Relaxed structures: SiC

The amount of B in SiC was varied, by putting it in place of one Si atom (site 3 of 7) in cells of 42 and 14 atoms. In each cell the atoms and the lattice relaxed.

B substituting for Si (site 3 of 7) in SiC (R3m), 4.76% B, relaxed in PBEsol (Quantum ESPRESSO):
42
Lattice="-4.5947 -2.6528 0.0008 -4.5946 2.6527 0.0016 -1.5269 0.8816 -17.5155" pbc="T T T"
C -7.653 0.884 -15.653
C -4.592 0.881 -15.654
C -1.53 0.883 -15.655
Si -6.123 -0.002 -15.025
Si -3.06 -0.002 -15.026
Si -4.591 2.651 -15.029
C -6.124 -0.002 -13.137
C -3.06 -0.001 -13.138
C -4.591 2.651 -13.14
Si -4.592 -0.886 -12.505
Si -6.123 1.767 -12.504
Si -3.06 1.767 -12.501
C -4.592 -0.886 -10.616
C -6.123 1.767 -10.616
C -3.06 1.767 -10.607
Si -6.12 0 -9.981
Si -3.06 -0.006 -9.982
Si -4.595 2.653 -9.981
C -6.113 0.003 -8.1
C -3.06 -0.013 -8.101
C -4.601 2.656 -8.1
Si -7.654 0.862 -7.453
Si -4.574 0.892 -7.454
Si -1.545 0.892 -7.455
C -7.656 0.762 -5.574
C -4.488 0.944 -5.575
C -1.635 0.944 -5.576
Si -4.593 -0.886 -5.005
Si -6.124 1.767 -5.004
B -3.061 1.767 -4.991
C -3.062 1.768 -3.264
C -4.594 -0.885 -3.128
C -6.125 1.768 -3.127
Si -7.657 0.857 -2.552
Si -4.571 0.897 -2.553
Si -1.554 0.897 -2.554
C -7.659 0.877 -0.654
C -4.589 0.889 -0.655
C -1.539 0.889 -0.656
Si -6.125 0.002 -0.03
Si -3.064 -0.002 -0.031
Si -0.003 0.002 -0.031

B substituting for Si (site 3 of 7) in SiC (R3m), 14.3% B, relaxed in PBEsol (Quantum ESPRESSO):
14
Lattice="-3.017 0 0 -1.5085 -2.666 0.0706 0 1.3123 17.4138" pbc="T T T"
C -3.031 -0.133 1.841
Si -1.522 -1.016 2.501
C -1.522 -0.972 4.385
Si -3.031 -1.855 5.049
C -3.031 -1.811 6.937
Si -1.522 -0.895 7.55
C -1.522 -0.831 9.43
Si -3.031 0.08 10.055
C -3.031 0.168 11.93
B -1.522 0.191 12.641
C -1.522 0.205 14.224
Si -3.031 -0.674 14.893
C -3.031 -0.646 16.78
Si -3.031 1.136 17.37
